Relaxed structures from a DFT study of vanadium (V, which isn't a vacancy) on C's site in C (Fd-3m)

They can include metastable forms and reference structures, such as a clean host or a free molecule. Learned potentials proposed many of the starting structures, and made any amorphous part.

A periodic cell (C279V, charge +1), relaxed in r2SCAN:
280
Lattice="0 -7.1195 10.6792 -7.1195 -10.6792 0 10.6792 0 -7.1195" pbc="T T T"
C 9.297 -1.401 -6.678
C 4.898 -7.552 -5.78
C 6.678 -5.779 -5.783
C 8.45 -4.009 -5.783
C 8.442 -0.45 -5.781
C 2.987 -9.217 -5.537
C 5.788 -6.668 -4.889
C 7.564 -4.894 -4.891
C 5.782 -3.116 -4.892
C 9.34 -3.121 -4.891
C 7.558 -1.34 -4.891
C 2.177 -10.232 -4.829
C 4.001 -8.407 -4.829
C 3.105 -11.124 -3.989
C 1.295 -9.342 -3.96
C 4.893 -9.334 -3.99
C 6.675 -7.562 -4.002
C 3.112 -7.524 -3.96
C 4.895 -5.777 -3.998
C 6.674 -4.003 -4.002
C 4.894 -2.226 -4.004
C 8.452 -2.226 -4.002
C 6.669 -0.446 -4.001
C 2.22 -12.016 -3.106
C 0.424 -10.234 -3.091
C 4 -10.23 -3.108
C 2.215 -8.444 -3.092
C 5.785 -8.449 -3.108
C 0.443 -6.671 -3.112
C 4.004 -6.652 -3.091
C 7.565 -6.673 -3.113
C 2.225 -4.891 -3.111
C 5.786 -4.891 -3.111
C 4.005 -3.114 -3.114
C 7.564 -3.115 -3.112
C 5.785 -1.338 -3.114
C 3.113 -12.905 -2.222
C -2.219 -11.124 -2.228
C 1.329 -11.125 -2.215
C 4.891 -11.121 -2.226
C -0.455 -9.342 -2.213
C 3.11 -9.34 -2.215
C 1.329 -7.557 -2.213
C 4.893 -7.558 -2.217
C -0.445 -5.782 -2.227
C 3.114 -5.772 -2.211
C 6.674 -5.784 -2.223
C 1.334 -4.008 -2.229
C 4.895 -4.002 -2.221
C 8.455 -4.005 -2.223
C 3.117 -2.225 -2.226
C 6.675 -2.226 -2.223
C 2.224 -13.795 -1.333
C 0.443 -12.016 -1.329
C 4.003 -12.011 -1.337
C -1.336 -10.233 -1.33
C 2.221 -10.234 -1.329
C 5.781 -10.232 -1.337
C 0.441 -8.451 -1.327
C 4.002 -8.451 -1.33
C 7.561 -8.455 -1.339
C -3.094 -8.444 -1.344
C -1.33 -6.669 -1.336
C 2.223 -6.668 -1.327
C 5.783 -6.672 -1.333
C 0.446 -4.895 -1.336
C 4.005 -4.888 -1.327
C 7.565 -4.895 -1.334
C 2.227 -3.119 -1.338
C 5.786 -3.114 -1.333
C 4.012 -1.336 -1.338
C 4.896 -12.898 -0.453
C -3.99 -11.123 -0.453
C 1.336 -2.236 -0.453
C 3.118 -14.685 -0.448
C 1.335 -12.906 -0.442
C -0.445 -11.124 -0.441
C 3.113 -11.124 -0.444
C -2.22 -9.34 -0.444
C 1.333 -9.342 -0.44
C 4.89 -9.344 -0.445
C -0.445 -7.56 -0.442
C 3.112 -7.561 -0.44
C 6.668 -7.567 -0.449
C -3.962 -7.524 -0.447
C -2.214 -5.774 -0.446
C 1.334 -5.781 -0.441
C 4.894 -5.782 -0.442
C 8.454 -5.789 -0.447
C -0.445 -4.008 -0.448
C 3.116 -4.002 -0.442
C 6.675 -4.006 -0.443
C 4.897 -2.225 -0.445
C 0.446 -13.796 0.447
C 4.008 -13.786 0.435
C -1.334 -12.014 0.446
C 2.224 -12.015 0.446
C 5.783 -12.011 0.44
C -3.109 -10.23 0.444
C 0.445 -10.233 0.448
C 4.001 -10.234 0.445
C -1.332 -8.45 0.448
C 2.223 -8.453 0.448
C 5.779 -8.456 0.443
C -4.83 -8.408 0.442
C -3.093 -6.653 0.445
C 0.445 -6.672 0.448
C 4.003 -6.673 0.447
C 7.555 -6.679 0.436
C -1.331 -4.892 0.445
C 2.224 -4.892 0.447
C 5.784 -4.894 0.446
C 9.345 -4.896 0.442
C 0.444 -3.119 0.442
C 4.004 -3.111 0.445
C 2.214 -1.322 0.432
C 1.338 -14.688 1.337
C -4.009 -12.898 1.328
C -0.445 -12.905 1.336
C 3.117 -12.903 1.334
C -5.788 -11.12 1.332
C -2.224 -11.122 1.334
C 1.334 -11.124 1.336
C 4.891 -11.125 1.332
C 6.664 -9.351 1.329
C -3.991 -9.334 1.336
C -0.444 -9.342 1.336
C 3.113 -9.344 1.335
C -2.218 -7.558 1.337
C 1.334 -7.562 1.336
C 4.891 -7.565 1.334
C 8.43 -7.588 1.31
C -0.444 -5.782 1.337
C 3.113 -5.782 1.335
C 6.672 -5.788 1.335
C 10.246 -5.797 1.316
C 1.334 -4.003 1.335
C 4.893 -4.003 1.335
C -0.454 -2.238 1.336
C 4.038 -15.544 2.192
C -1.337 -13.793 2.223
C 2.225 -13.793 2.224
C -6.689 -12.002 2.214
C -3.121 -12.008 2.22
C 0.445 -12.014 2.224
C 4.004 -12.014 2.224
C -4.907 -10.219 2.214
C -1.334 -10.232 2.224
C 2.224 -10.234 2.224
C 5.777 -10.239 2.222
C 0.446 -8.453 2.225
C 4.002 -8.455 2.224
C 7.547 -8.471 2.221
C -3.108 -8.449 2.228
C -1.332 -6.672 2.227
C 2.224 -6.673 2.225
C 5.781 -6.676 2.224
C 9.313 -6.709 2.192
C 0.445 -4.893 2.225
C 4.002 -4.892 2.223
C 7.562 -4.896 2.224
C 2.22 -3.108 2.22
C 1.317 -16.477 3.124
C -0.448 -14.684 3.115
C 3.125 -14.668 3.125
C -5.793 -12.899 3.11
C -2.229 -12.901 3.11
C 1.334 -12.903 3.117
C 4.896 -12.9 3.114
C -4.01 -11.115 3.109
C -0.446 -11.123 3.113
C 3.114 -11.124 3.114
C 6.663 -11.135 3.113
C 8.413 -9.388 3.112
C -2.223 -9.342 3.115
C 1.335 -9.344 3.114
C 4.891 -9.347 3.113
C -0.443 -7.563 3.115
C 3.114 -7.564 3.113
C 6.666 -7.571 3.113
C -2.225 -5.784 3.117
C 1.335 -5.783 3.114
C 4.892 -5.784 3.112
C -0.447 -4.006 3.116
C 3.112 -4 3.111
V 3.696 -17.047 3.695
C -1.338 -15.574 4.002
C 2.194 -15.544 4.036
C -3.118 -13.79 3.999
C 0.436 -13.787 4.005
C 4.01 -13.785 4.012
C -4.901 -12.008 3.997
C -1.34 -12.012 4
C 2.225 -12.013 4.004
C 5.781 -12.016 4.006
C 7.542 -10.257 4.005
C -3.118 -10.23 4.001
C 0.445 -10.235 4.002
C 4.003 -10.235 4.004
C -1.334 -8.453 4.003
C 2.225 -8.455 4.002
C 5.779 -8.459 4.004
C 0.446 -6.674 4.003
C 4.004 -6.675 4.002
C 7.554 -6.683 4.01
C -1.335 -4.895 4.006
C 2.224 -4.892 4
C 0.442 -3.113 4.003
C -0.45 -16.463 4.896
C -2.226 -14.681 4.888
C 1.311 -14.661 4.916
C -4.008 -12.899 4.887
C -0.452 -12.901 4.891
C 3.113 -12.897 4.901
C -2.229 -11.123 4.888
C 1.334 -11.124 4.892
C 4.892 -11.124 4.896
C -4.007 -9.342 4.894
C -0.446 -9.346 4.89
C 3.115 -9.345 4.891
C 6.667 -9.35 4.895
C -2.225 -7.565 4.893
C 1.336 -7.565 4.89
C 4.893 -7.566 4.892
C -0.445 -5.785 4.892
C 3.116 -5.783 4.889
C 1.334 -4.002 4.89
C -3.111 -15.572 5.775
C 0.43 -15.572 5.798
C -4.894 -13.79 5.776
C -1.34 -13.792 5.781
C 2.222 -13.779 5.799
C -3.118 -12.012 5.778
C 0.441 -12.016 5.778
C 4.005 -12.01 5.789
C -1.338 -10.238 5.775
C 2.226 -10.235 5.78
C 0.447 -8.458 5.778
C 4.006 -8.457 5.781
C -1.334 -6.676 5.781
C 2.229 -6.675 5.777
C 5.786 -6.676 5.78
C 0.447 -4.895 5.78
C -2.215 -16.462 6.662
C -3.999 -14.678 6.662
C -0.452 -14.678 6.677
C -2.228 -12.903 6.668
C 1.33 -12.897 6.679
C -4.008 -11.123 6.669
C -0.448 -11.134 6.66
C 3.114 -11.122 6.676
C -2.23 -9.35 6.663
C 1.336 -9.349 6.666
C -0.445 -7.571 6.665
C 3.12 -7.565 6.666
C 1.341 -5.784 6.665
C -3.093 -17.354 7.542
C -4.879 -15.571 7.546
C 0.444 -10.255 7.541
C -1.338 -8.47 7.546
C -1.334 -15.571 7.564
C -3.113 -13.791 7.558
C -1.338 -12.018 7.557
C -3.119 -10.238 7.558
C 2.229 -8.458 7.556
C 0.453 -6.683 7.551
C -3.961 -16.461 8.413
C -5.763 -14.661 8.428
C -2.217 -14.677 8.45
C -4.002 -12.898 8.447
C -2.23 -11.132 8.446
C -0.447 -9.387 8.412
C 1.34 -7.568 8.44
C -4.829 -17.35 9.297
C -4.881 -13.78 9.34
C -3.116 -12.015 9.34
C -1.344 -10.254 9.333
C 0.442 -8.519 9.296
C -5.537 -16.336 10.106
C -0.574 -7.813 10.105

A periodic cell (C279V, charge -1, atomic moments summing to 1.7 μB), relaxed in r2SCAN:
280
Lattice="0 -7.1195 10.6792 -7.1195 -10.6792 0 10.6792 0 -7.1195" pbc="T T T"
V 4.004 -10.234 -6.675
C 9.308 -1.372 -6.697
C 4.891 -7.558 -5.787
C 6.676 -5.781 -5.784
C 8.452 -4.007 -5.784
C 8.449 -0.444 -5.788
C 2.955 -9.185 -5.626
C 2.188 -10.212 -4.859
C 3.981 -8.417 -4.86
C 5.782 -6.672 -4.896
C 7.564 -4.894 -4.894
C 5.782 -3.115 -4.894
C 9.346 -3.116 -4.895
C 7.563 -1.334 -4.897
C 3.116 -11.121 -4
C 1.302 -9.346 -3.972
C 4.891 -9.345 -4.001
C 6.671 -7.565 -4.007
C 3.116 -7.531 -3.973
C 4.893 -5.778 -4.002
C 6.675 -4.002 -4.005
C 4.894 -2.225 -4.003
C 8.457 -2.222 -4.007
C 6.672 -0.446 -4.003
C 2.226 -12.012 -3.114
C 0.426 -10.231 -3.096
C 4.003 -10.231 -3.114
C 5.78 -8.454 -3.115
C 2.217 -8.446 -3.101
C 0.444 -6.672 -3.113
C 3.999 -6.655 -3.098
C 7.562 -6.676 -3.117
C 2.224 -4.891 -3.111
C 5.784 -4.891 -3.115
C 4.003 -3.112 -3.112
C 7.566 -3.113 -3.117
C 5.785 -1.336 -3.114
C 3.114 -12.906 -2.222
C -2.221 -11.124 -2.226
C 1.331 -11.124 -2.22
C 4.894 -11.122 -2.226
C -0.455 -9.343 -2.214
C 3.111 -9.341 -2.222
C 1.331 -7.56 -2.217
C 4.89 -7.56 -2.224
C -0.443 -5.783 -2.224
C 3.115 -5.773 -2.214
C 6.673 -5.784 -2.228
C 1.336 -4.005 -2.225
C 4.895 -4.002 -2.223
C 8.454 -4.004 -2.227
C 3.114 -2.222 -2.221
C 6.677 -2.225 -2.225
C 2.224 -13.795 -1.335
C 0.445 -12.015 -1.333
C 4.005 -12.009 -1.34
C -1.338 -10.233 -1.329
C 2.222 -10.232 -1.333
C 5.783 -10.233 -1.336
C 0.441 -8.451 -1.329
C 4.001 -8.453 -1.334
C 7.561 -8.455 -1.339
C -3.102 -8.447 -1.34
C -1.331 -6.67 -1.334
C 2.223 -6.67 -1.329
C 5.778 -6.675 -1.34
C 0.447 -4.894 -1.333
C 4.005 -4.889 -1.329
C 7.565 -4.895 -1.338
C 2.225 -3.114 -1.331
C 5.788 -3.115 -1.335
C 4.007 -1.333 -1.332
C 4.894 -12.894 -0.456
C 6.663 -7.564 -0.456
C 8.452 -5.786 -0.451
C 3.115 -14.683 -0.448
C 1.334 -12.905 -0.444
C -3.998 -11.121 -0.441
C -0.445 -11.124 -0.443
C 3.112 -11.123 -0.446
C -2.224 -9.342 -0.442
C 1.333 -9.342 -0.443
C 4.891 -9.343 -0.447
C -0.445 -7.561 -0.441
C 3.113 -7.563 -0.443
C -3.973 -7.531 -0.442
C -2.215 -5.774 -0.444
C 1.336 -5.783 -0.441
C 4.894 -5.785 -0.445
C -0.443 -4.004 -0.445
C 3.119 -4.005 -0.44
C 6.677 -4.006 -0.446
C 1.334 -2.228 -0.441
C 4.9 -2.227 -0.444
C 0.448 -13.797 0.446
C 4.007 -13.776 0.426
C -1.332 -12.015 0.447
C 2.223 -12.013 0.444
C 5.784 -12.01 0.44
C -3.113 -10.233 0.448
C 0.444 -10.233 0.446
C 4.002 -10.234 0.443
C -1.334 -8.452 0.447
C 2.224 -8.454 0.446
C 5.779 -8.456 0.441
C -4.859 -8.418 0.422
C -3.097 -6.655 0.443
C 0.445 -6.672 0.448
C 4.004 -6.675 0.446
C 7.548 -6.68 0.425
C -1.329 -4.89 0.445
C 2.227 -4.895 0.449
C 5.79 -4.901 0.445
C 9.346 -4.897 0.443
C 0.448 -3.116 0.446
C 4.025 -3.132 0.451
C 2.262 -1.369 0.469
C 1.337 -14.688 1.336
C -3.971 -12.936 1.334
C -0.443 -12.906 1.335
C 3.113 -12.9 1.33
C -2.22 -11.125 1.338
C 1.333 -11.122 1.334
C 4.891 -11.124 1.332
C -4 -9.345 1.334
C -0.444 -9.342 1.337
C 3.114 -9.344 1.334
C 6.667 -9.348 1.331
C -2.221 -7.56 1.336
C 1.335 -7.564 1.336
C 4.893 -7.566 1.334
C 8.422 -7.564 1.301
C -0.444 -5.783 1.338
C 3.116 -5.786 1.337
C 6.674 -5.789 1.331
C 10.237 -5.788 1.329
C 1.338 -4.007 1.339
C 4.906 -4.016 1.335
C -0.442 -2.23 1.333
C -5.625 -11.282 1.494
C 4.027 -15.539 2.188
C -1.331 -13.798 2.225
C 2.226 -13.793 2.225
C -3.101 -12.02 2.232
C 0.445 -12.013 2.224
C 4.002 -12.013 2.222
C -1.333 -10.233 2.226
C 2.224 -10.233 2.224
C 5.779 -10.238 2.222
C -3.114 -8.454 2.224
C 0.446 -8.453 2.226
C 4.003 -8.455 2.224
C 7.551 -8.463 2.217
C -1.333 -6.674 2.227
C 2.226 -6.676 2.226
C 5.784 -6.678 2.223
C 9.309 -6.699 2.188
C 0.447 -4.897 2.227
C 4.009 -4.9 2.226
C 7.565 -4.899 2.225
C 2.233 -3.128 2.233
C -6.652 -12.05 2.262
C -4.859 -10.255 2.261
C 1.331 -16.468 3.115
C -0.446 -14.684 3.113
C 3.116 -14.679 3.116
C -5.787 -12.937 3.148
C -2.218 -12.906 3.117
C 1.332 -12.9 3.113
C 4.892 -12.903 3.112
C -3.973 -11.121 3.147
C -0.444 -11.122 3.114
C 3.113 -11.123 3.113
C 6.663 -11.134 3.114
C 8.421 -9.378 3.117
C -2.221 -9.343 3.118
C 1.335 -9.344 3.115
C 4.892 -9.346 3.113
C -0.443 -7.563 3.116
C 3.115 -7.565 3.115
C 6.672 -7.568 3.112
C -2.226 -5.785 3.115
C 1.337 -5.786 3.117
C 4.896 -5.788 3.114
C -0.444 -4.009 3.119
C 3.119 -4.012 3.118
C -1.334 -15.576 4.003
C 2.189 -15.539 4.026
C -3.112 -13.796 4.005
C 0.428 -13.778 4.005
C 4.002 -13.792 4.004
C -4.888 -12.019 4.017
C -1.336 -12.01 4.007
C 2.224 -12.012 4.003
C 5.778 -12.018 4.004
C 7.545 -10.253 4.002
C -3.099 -10.235 4.022
C 0.446 -10.234 4.004
C 4.003 -10.235 4.003
C -1.333 -8.453 4.004
C 2.226 -8.456 4.004
C 5.783 -8.457 4.003
C 0.447 -6.676 4.006
C 4.007 -6.678 4.004
C 7.564 -6.676 4.002
C -1.335 -4.897 4.005
C 2.228 -4.9 4.008
C 0.448 -3.134 4.023
C -0.445 -16.464 4.893
C -2.223 -14.685 4.893
C 1.303 -14.652 4.891
C -4.001 -12.906 4.899
C -0.453 -12.897 4.892
C 3.112 -12.899 4.896
C -2.218 -11.122 4.902
C 1.335 -11.123 4.893
C 4.892 -11.124 4.895
C -4.005 -9.343 4.895
C -0.443 -9.344 4.894
C 3.116 -9.345 4.893
C 6.67 -9.348 4.894
C -2.227 -7.565 4.892
C 1.337 -7.566 4.894
C 4.896 -7.567 4.893
C -0.445 -5.787 4.894
C 3.118 -5.788 4.895
C 1.336 -4.016 4.904
C -3.11 -15.575 5.78
C 0.433 -15.567 5.79
C -4.892 -13.795 5.784
C -1.338 -13.792 5.785
C 2.218 -13.78 5.79
C -3.112 -12.014 5.788
C 0.442 -12.015 5.781
C 4.003 -12.011 5.785
C -1.331 -10.237 5.785
C 2.226 -10.234 5.783
C 0.446 -8.456 5.782
C 4.005 -8.456 5.783
C -1.336 -6.676 5.782
C 2.227 -6.677 5.784
C 5.789 -6.675 5.779
C 0.446 -4.901 5.788
C -2.214 -16.464 6.665
C -4.001 -14.683 6.669
C -0.449 -14.68 6.676
C -2.226 -12.905 6.675
C 1.333 -12.897 6.677
C -4.006 -11.122 6.673
C -0.443 -11.132 6.667
C 3.114 -11.122 6.676
C -2.227 -9.346 6.668
C 1.336 -9.347 6.671
C -0.446 -7.567 6.67
C 3.119 -7.566 6.671
C 1.337 -5.787 6.674
C -3.096 -17.351 7.547
C 0.444 -10.251 7.548
C -4.887 -15.569 7.552
C -1.334 -15.571 7.565
C -3.114 -13.794 7.564
C -1.335 -12.017 7.562
C -3.116 -10.235 7.561
C -1.341 -8.462 7.551
C 2.225 -8.454 7.564
C 0.446 -6.677 7.563
C -3.971 -16.467 8.423
C -5.788 -14.652 8.421
C -0.442 -9.376 8.422
C 1.334 -7.563 8.45
C -2.22 -14.68 8.454
C -4.004 -12.899 8.45
C -2.227 -11.128 8.451
C -4.858 -17.331 9.309
C -4.89 -13.782 9.337
C -3.115 -12.014 9.341
C -1.34 -10.246 9.338
C 0.424 -8.491 9.309
C -5.626 -16.305 10.075
C -0.604 -7.724 10.075

A periodic cell (C279V, atomic moments summing to 0.9 μB), relaxed in r2SCAN:
280
Lattice="0 -7.1195 10.6792 -7.1195 -10.6792 0 10.6792 0 -7.1195" pbc="T T T"
V 3.999 -10.235 -6.675
C 9.298 -1.374 -6.692
C 4.894 -7.557 -5.789
C 6.676 -5.781 -5.785
C 8.451 -4.007 -5.784
C 8.437 -0.446 -5.785
C 2.948 -9.195 -5.635
C 2.179 -10.218 -4.857
C 3.989 -8.426 -4.868
C 5.783 -6.672 -4.896
C 7.564 -4.894 -4.894
C 5.781 -3.116 -4.894
C 9.344 -3.116 -4.895
C 7.557 -1.336 -4.895
C 3.113 -11.119 -3.999
C 1.299 -9.344 -3.973
C 4.894 -9.347 -4
C 6.673 -7.565 -4.006
C 3.112 -7.537 -3.979
C 4.893 -5.78 -4.003
C 6.674 -4.003 -4.005
C 4.893 -2.225 -4.004
C 8.454 -2.223 -4.007
C 6.669 -0.446 -4.002
C 2.224 -12.013 -3.113
C 0.426 -10.233 -3.097
C 4.003 -10.232 -3.113
C 5.782 -8.454 -3.115
C 2.216 -8.448 -3.103
C 0.443 -6.672 -3.113
C 4 -6.659 -3.102
C 7.563 -6.675 -3.117
C 2.224 -4.891 -3.111
C 5.784 -4.892 -3.115
C 4.003 -3.113 -3.113
C 7.565 -3.114 -3.116
C 5.784 -1.337 -3.114
C 3.114 -12.906 -2.223
C -2.22 -11.124 -2.227
C 1.331 -11.124 -2.221
C 4.894 -11.123 -2.225
C -0.454 -9.343 -2.215
C 3.11 -9.342 -2.222
C 1.331 -7.56 -2.218
C 4.89 -7.562 -2.225
C -0.444 -5.782 -2.224
C 3.114 -5.776 -2.216
C 6.673 -5.784 -2.228
C 1.335 -4.005 -2.224
C 4.895 -4.003 -2.224
C 8.454 -4.004 -2.227
C 3.115 -2.223 -2.222
C 6.676 -2.225 -2.226
C 2.224 -13.795 -1.335
C 0.446 -12.015 -1.333
C 4.003 -12.011 -1.338
C -1.336 -10.234 -1.329
C 2.222 -10.234 -1.333
C 5.782 -10.233 -1.335
C 0.442 -8.452 -1.33
C 4.001 -8.453 -1.335
C 7.56 -8.454 -1.339
C -3.1 -8.447 -1.34
C -1.331 -6.67 -1.334
C 2.223 -6.671 -1.331
C 5.778 -6.674 -1.341
C 0.446 -4.894 -1.334
C 4.005 -4.891 -1.331
C 7.564 -4.895 -1.338
C 2.226 -3.114 -1.332
C 5.788 -3.115 -1.335
C 4.012 -1.335 -1.334
C 4.893 -12.897 -0.453
C 6.662 -7.564 -0.456
C 8.451 -5.786 -0.451
C 3.114 -14.683 -0.448
C 1.335 -12.906 -0.444
C -3.988 -11.124 -0.445
C -0.443 -11.125 -0.443
C 3.112 -11.124 -0.445
C -2.22 -9.341 -0.443
C 1.333 -9.343 -0.443
C 4.89 -9.344 -0.446
C -0.444 -7.561 -0.442
C 3.112 -7.563 -0.444
C -3.971 -7.532 -0.444
C -2.216 -5.774 -0.445
C 1.335 -5.783 -0.442
C 4.893 -5.785 -0.446
C -0.444 -4.004 -0.446
C 3.118 -4.005 -0.441
C 6.676 -4.007 -0.446
C 1.336 -2.229 -0.44
C 4.902 -2.228 -0.444
C 0.447 -13.797 0.446
C 4.005 -13.782 0.431
C -1.33 -12.016 0.446
C 2.223 -12.014 0.445
C 5.783 -12.011 0.442
C -3.105 -10.234 0.448
C 0.445 -10.233 0.446
C 4.001 -10.235 0.443
C -1.331 -8.452 0.447
C 2.224 -8.454 0.446
C 5.777 -8.456 0.44
C -4.851 -8.417 0.429
C -3.097 -6.656 0.444
C 0.446 -6.672 0.447
C 4.003 -6.675 0.445
C 7.546 -6.678 0.426
C -1.33 -4.89 0.445
C 2.226 -4.895 0.447
C 5.788 -4.9 0.444
C 9.344 -4.897 0.442
C 0.447 -3.116 0.446
C 4.024 -3.131 0.449
C 2.27 -1.37 0.462
C 1.335 -14.687 1.336
C -3.969 -12.935 1.336
C -0.442 -12.906 1.335
C 3.113 -12.902 1.332
C -2.216 -11.126 1.338
C 1.334 -11.123 1.334
C 4.89 -11.125 1.333
C -3.989 -9.342 1.337
C -0.442 -9.342 1.336
C 3.113 -9.344 1.334
C 6.664 -9.348 1.33
C -2.219 -7.559 1.336
C 1.335 -7.563 1.336
C 4.891 -7.566 1.333
C 8.418 -7.566 1.302
C -0.444 -5.783 1.337
C 3.115 -5.786 1.336
C 6.67 -5.789 1.33
C 10.233 -5.79 1.328
C 1.337 -4.007 1.338
C 4.904 -4.015 1.334
C -0.446 -2.231 1.331
C -5.62 -11.27 1.482
C 4.018 -15.548 2.198
C -1.332 -13.798 2.225
C 2.224 -13.793 2.224
C -3.099 -12.02 2.232
C 0.446 -12.013 2.224
C 4.001 -12.014 2.223
C -1.33 -10.233 2.226
C 2.224 -10.234 2.224
C 5.777 -10.238 2.222
C -3.108 -8.452 2.226
C 0.447 -8.453 2.226
C 4.002 -8.455 2.224
C 7.547 -8.463 2.216
C -1.332 -6.673 2.227
C 2.225 -6.675 2.225
C 5.78 -6.677 2.223
C 9.299 -6.693 2.186
C 0.446 -4.896 2.227
C 4.007 -4.899 2.226
C 7.559 -4.897 2.223
C 2.233 -3.126 2.231
C -6.661 -12.041 2.252
C -4.85 -10.249 2.262
C 1.319 -16.465 3.113
C -0.449 -14.683 3.114
C 3.112 -14.678 3.118
C -5.784 -12.93 3.141
C -2.218 -12.906 3.117
C 1.331 -12.9 3.114
C 4.891 -12.904 3.113
C -3.97 -11.123 3.146
C -0.443 -11.123 3.115
C 3.112 -11.124 3.113
C 6.662 -11.134 3.114
C 8.417 -9.377 3.114
C -2.218 -9.343 3.118
C 1.335 -9.344 3.115
C 4.89 -9.346 3.113
C -0.442 -7.563 3.116
C 3.114 -7.565 3.115
C 6.666 -7.569 3.111
C -2.226 -5.785 3.115
C 1.336 -5.785 3.116
C 4.893 -5.787 3.114
C -0.445 -4.008 3.117
C 3.118 -4.011 3.118
C -1.338 -15.575 4.003
C 2.179 -15.537 4.02
C -3.113 -13.795 4.005
C 0.427 -13.778 4.005
C 4.002 -13.792 4.005
C -4.888 -12.018 4.015
C -1.335 -12.01 4.007
C 2.223 -12.012 4.004
C 5.778 -12.018 4.004
C 7.544 -10.252 4.003
C -3.098 -10.234 4.021
C 0.446 -10.234 4.005
C 4.002 -10.236 4.003
C -1.332 -8.453 4.005
C 2.225 -8.455 4.004
C 5.779 -8.457 4.003
C 0.446 -6.675 4.005
C 4.005 -6.677 4.005
C 7.555 -6.676 4.002
C -1.336 -4.896 4.004
C 2.226 -4.899 4.008
C 0.446 -3.128 4.018
C -0.45 -16.463 4.893
C -2.225 -14.684 4.893
C 1.299 -14.652 4.894
C -4.002 -12.906 4.899
C -0.454 -12.897 4.893
C 3.111 -12.9 4.896
C -2.218 -11.122 4.903
C 1.335 -11.123 4.894
C 4.891 -11.124 4.895
C -4.005 -9.344 4.896
C -0.444 -9.344 4.894
C 3.114 -9.345 4.893
C 6.666 -9.348 4.894
C -2.226 -7.564 4.893
C 1.336 -7.565 4.894
C 4.893 -7.567 4.894
C -0.445 -5.786 4.894
C 3.116 -5.787 4.894
C 1.335 -4.013 4.902
C -3.112 -15.574 5.781
C 0.429 -15.567 5.79
C -4.893 -13.794 5.784
C -1.339 -13.791 5.785
C 2.217 -13.782 5.789
C -3.113 -12.014 5.787
C 0.442 -12.014 5.782
C 4.002 -12.012 5.785
C -1.332 -10.236 5.786
C 2.225 -10.234 5.784
C 0.446 -8.455 5.783
C 4.004 -8.456 5.783
C -1.336 -6.675 5.782
C 2.226 -6.676 5.784
C 5.785 -6.675 5.78
C 0.445 -4.899 5.787
C -2.216 -16.464 6.666
C -4.002 -14.683 6.67
C -0.451 -14.68 6.677
C -2.227 -12.904 6.675
C 1.332 -12.898 6.677
C -4.007 -11.123 6.673
C -0.444 -11.13 6.67
C 3.114 -11.122 6.676
C -2.228 -9.346 6.668
C 1.336 -9.345 6.672
C -0.447 -7.567 6.67
C 3.118 -7.565 6.671
C 1.336 -5.786 6.673
C -3.097 -17.352 7.548
C -4.887 -15.571 7.554
C -1.335 -15.571 7.565
C -3.115 -13.794 7.564
C -1.336 -12.016 7.563
C -3.118 -10.235 7.561
C 0.445 -10.246 7.553
C -1.342 -8.46 7.552
C 2.226 -8.454 7.563
C 0.445 -6.677 7.561
C -3.97 -16.464 8.424
C -5.785 -14.66 8.428
C -0.446 -9.37 8.428
C 1.336 -7.561 8.448
C -2.219 -14.679 8.453
C -4.005 -12.9 8.451
C -2.228 -11.128 8.451
C -4.85 -17.338 9.308
C -4.89 -13.784 9.339
C -3.116 -12.014 9.342
C -1.342 -10.245 9.339
C 0.431 -8.482 9.317
C -5.62 -16.317 10.088
C -0.612 -7.715 10.084
